Relaxed structures: Zn3CTe

Hydrostatic pressure was applied to Zn3CTe. The atoms and the lattice relaxed at each pressure.

Zn3CTe (Pmmm), unstable to distortion according to a learned potential, relaxed in LDA (GPAW):
{"group": "Pmmm", "cell": {"a": 3.339, "b": 3.815, "c": 6.423}, "sites": [["C", "1a", 0, 0, 0], ["Te", "1h", 0.5, 0.5, 0.5], ["Zn", "1e", 0, 0.5, 0], ["Zn", "2s", 0.5, 0, 0.2035]]}

Zn3CTe (Pmmm), at 4 GPa, relaxed in LDA (GPAW):
{"group": "Pmmm", "cell": {"a": 3.279, "b": 3.786, "c": 6.333}, "sites": [["C", "1a", 0, 0, 0], ["Te", "1h", 0.5, 0.5, 0.5], ["Zn", "1e", 0, 0.5, 0], ["Zn", "2s", 0.5, 0, 0.2051]]}

Zn3CTe (Pmmm), at 8 GPa, relaxed in LDA (GPAW):
{"group": "Pmmm", "cell": {"a": 3.228, "b": 3.761, "c": 6.257}, "sites": [["C", "1a", 0, 0, 0], ["Te", "1h", 0.5, 0.5, 0.5], ["Zn", "1e", 0, 0.5, 0], ["Zn", "2s", 0.5, 0, 0.2066]]}

Zn3CTe (Pmmm), at 16 GPa, relaxed in LDA (GPAW):
{"group": "Pmmm", "cell": {"a": 3.146, "b": 3.718, "c": 6.138}, "sites": [["C", "1a", 0, 0, 0], ["Te", "1h", 0.5, 0.5, 0.5], ["Zn", "1e", 0, 0.5, 0], ["Zn", "2s", 0.5, 0, 0.2093]]}
